Crystal record: Sc6Pd3Li2Ag (Immm)

This crystal was derived from Sc2PdAg (Fm-3m) by replacing 66.7% of the Ag by Li in an ordered pattern.

How was it computed?
Structure relaxed by r2SCAN in a DFT program. Relaxed separately: PBEsol and the machine-learned potential SevenNet-0.

Computing times, on virtual CPUs of a shared Intel Xeon server
Method | k-points | One run
r2SCAN | 7×7×7 | 3.3 min on 2 CPUs
PBEsol | 7×7×7 | 5.9 min on 2 CPUs
r2SCAN+D3(BJ)-ATM | 7×7×7 | 4 min on 1 CPU
SevenNet-0 | n/a | under 1 s on 1 CPU
One run is the wall time to compute the 12-atom cell from scratch, at fixed geometry with those k-points, plus any analysis of its bands, orbitals and charges, which differs between methods.

The density of states is a broadened average over interpolated bands, and can be 20% or more from the value at the Fermi level itself.

Where are the atoms?
The crystal is orthorhombic (Immm). Its primitive cell in POSCAR format:
Sc6Pd3Li2Ag
1.0
0 3.3166 3.3166
6.7131 0 0
-3.3565 3.3515 -6.6681
Sc Pd Li Ag
6 3 2 1
Direct
0.5009 0.2506 0.0018
0.8324 0.5822 0.6649
0.1667 0.9157 0.3333
0.5009 0.7511 0.0018
0.8324 0.0827 0.6649
0.1667 0.4176 0.3333
0.9939 0.9939 0.9877
0.3395 0.3395 0.6789
0.6667 0.6667 0.3333
0.0005 0.5005 0.0011
0.3328 0.8328 0.6656
0.6667 0.1667 0.3333

What is known of its stability?
At 0 K, r2SCAN finds no imaginary vibration at the zone centre, though SevenNet-0 finds a vibration that is very soft or unstable. Its r2SCAN energy of mixing from Sc2PdAg and Sc2PdLi in the Fm-3m structure is −3 meV/atom.

What does the calculation predict?
Property | Method and value
Formation energy (eV/atom) | r2SCAN gives −0.504, PBEsol gives −0.487, SevenNet-0 gives −0.535
Volume per atom (Å³) | r2SCAN gives 18.59, PBEsol gives 18.07, SevenNet-0 gives 18.96
Bulk modulus (GPa) | PBEsol gives 88, SevenNet-0 gives 71
Density of states within 0.4 eV of E_F (states/eV per atom) | r2SCAN gives 0.73, PBEsol gives 0.83

It has no band gap in r2SCAN.